Relaxed structures: KB3H8

In KB3H8, one B atom in 12 (4-fold site) was replaced by C or Ga. All runs used one cell of 48 atoms, in which the atoms and the lattice relaxed.

KB3H8 (Cmcm), relaxed in r2SCAN (VASP) (doubtful):
{"group": "Cmcm", "cell": {"a": 7.186, "b": 7.943, "c": 8.029}, "sites": [["B", "4c", 0, 0.4099, 0.75], ["B", "8f", 0, 0.2176, 0.6381], ["H", "8f", 0, 0.3622, 0.5733], ["H", "8g", 0.1408, 0.4919, 0.75], ["H", "16h", 0.142, 0.1553, 0.5868], ["K", "4c", 0, 0.1658, 0.25]]}

KB3H8 (Cmcm), relaxed in PBEsol (VASP):
{"group": "Cmcm", "cell": {"a": 7.15, "b": 7.858, "c": 7.974}, "sites": [["B", "4c", 0, 0.4134, 0.75], ["B", "8f", 0, 0.2193, 0.6383], ["H", "8f", 0, 0.3668, 0.5725], ["H", "8g", 0.1426, 0.4978, 0.75], ["H", "16h", 0.1441, 0.1567, 0.5852], ["K", "4c", 0, 0.1625, 0.25]]}

KB3H8 (Cmcm), relaxed in LDA (GPAW):
{"group": "Cmcm", "cell": {"a": 6.755, "b": 7.609, "c": 7.715}, "sites": [["B", "4c", 0, 0.415, 0.75], ["B", "8f", 0, 0.2167, 0.6361], ["H", "8f", 0, 0.3679, 0.567], ["H", "8g", 0.15, 0.4973, 0.25], ["H", "16h", 0.1517, 0.1514, 0.5815], ["K", "4c", 0, 0.1646, 0.25]]}

Ga substituting for B (4-fold site) in KB3H8 (Cmcm), 1 in 12, relaxed in r2SCAN (VASP) (doubtful):
{"group": "Imm2", "cell": {"a": 7.508, "b": 15.878, "c": 8.188}, "sites": [["B", "2b", 0, 0.5, 0.5769], ["B", "4d", 0, 0.0588, 0.8023], ["B", "4d", 0, 0.1954, 0.2245], ["B", "4d", 0, 0.2536, 0.4102], ["B", "4d", 0, 0.3086, 0.2212], ["B", "4d", 0, 0.4436, 0.7642], ["Ga", "2a", 0, 0, 0.5686], ["H", "4c", 0.1351, 0.5, 0.4977], ["H", "4c", 0.1776, 0, 0.4743], ["H", "4d", 0, 0.1024, 0.672], ["H", "4d", 0, 0.164, 0.3661], ["H", "4d", 0, 0.3426, 0.3602], ["H", "4d", 0, 0.4108, 0.624], ["H", "8e", 0.1351, 0.2544, 0.4896], ["H", "8e", 0.1354, 0.0824, 0.8676], ["H", "8e", 0.136, 0.4175, 0.8244], ["H", "8e", 0.1362, 0.1691, 0.1652], ["H", "8e", 0.1363, 0.3339, 0.1597], ["K", "2a", 0, 0, 0.1513], ["K", "2b", 0, 0.5, 0.1485], ["K", "4d", 0, 0.2531, 0.8476]]}

Ga substituting for B (4-fold site) in KB3H8 (Cmcm), 1 in 12, relaxed in PBEsol (VASP):
{"group": "Imm2", "cell": {"a": 7.46, "b": 15.748, "c": 8.103}, "sites": [["B", "2b", 0, 0.5, 0.5747], ["B", "4d", 0, 0.0586, 0.7989], ["B", "4d", 0, 0.1952, 0.2255], ["B", "4d", 0, 0.2528, 0.4135], ["B", "4d", 0, 0.3083, 0.2235], ["B", "4d", 0, 0.4436, 0.7637], ["Ga", "2a", 0, 0, 0.5625], ["H", "4c", 0.1371, 0.5, 0.4931], ["H", "4c", 0.1799, 0, 0.4668], ["H", "4d", 0, 0.1037, 0.6675], ["H", "4d", 0, 0.1627, 0.3695], ["H", "4d", 0, 0.3424, 0.366], ["H", "4d", 0, 0.4102, 0.6207], ["H", "8e", 0.1369, 0.2532, 0.4954], ["H", "8e", 0.1376, 0.0828, 0.8653], ["H", "8e", 0.1383, 0.4167, 0.8242], ["H", "8e", 0.1384, 0.1681, 0.1656], ["H", "8e", 0.1385, 0.3349, 0.1622], ["K", "2a", 0, 0, 0.147], ["K", "2b", 0, 0.5, 0.1457], ["K", "4d", 0, 0.2526, 0.8508]]}

Ga substituting for B (4-fold site) in KB3H8 (Cmcm), 1 in 12, relaxed in LDA (GPAW):
{"group": "Imm2", "cell": {"a": 7.048, "b": 15.269, "c": 7.842}, "sites": [["B", "2b", 0, 0.5, 0.568], ["B", "4d", 0, 0.0598, 0.8028], ["B", "4d", 0, 0.1943, 0.226], ["B", "4d", 0, 0.2536, 0.4175], ["B", "4d", 0, 0.3095, 0.2226], ["B", "4d", 0, 0.4426, 0.761], ["Ga", "2a", 0, 0, 0.5582], ["H", "4c", 0.1444, 0.5, 0.4834], ["H", "4c", 0.1931, 0, 0.4577], ["H", "4d", 0, 0.1074, 0.6695], ["H", "4d", 0, 0.1607, 0.374], ["H", "4d", 0, 0.3456, 0.3682], ["H", "4d", 0, 0.4076, 0.6145], ["H", "8e", 0.1442, 0.2543, 0.5028], ["H", "8e", 0.1451, 0.0846, 0.8719], ["H", "8e", 0.1455, 0.4149, 0.8242], ["H", "8e", 0.1458, 0.1664, 0.1636], ["H", "8e", 0.1461, 0.3365, 0.1583], ["K", "2a", 0, 0, 0.1493], ["K", "2b", 0, 0.5, 0.1482], ["K", "4d", 0, 0.2527, 0.8493]]}
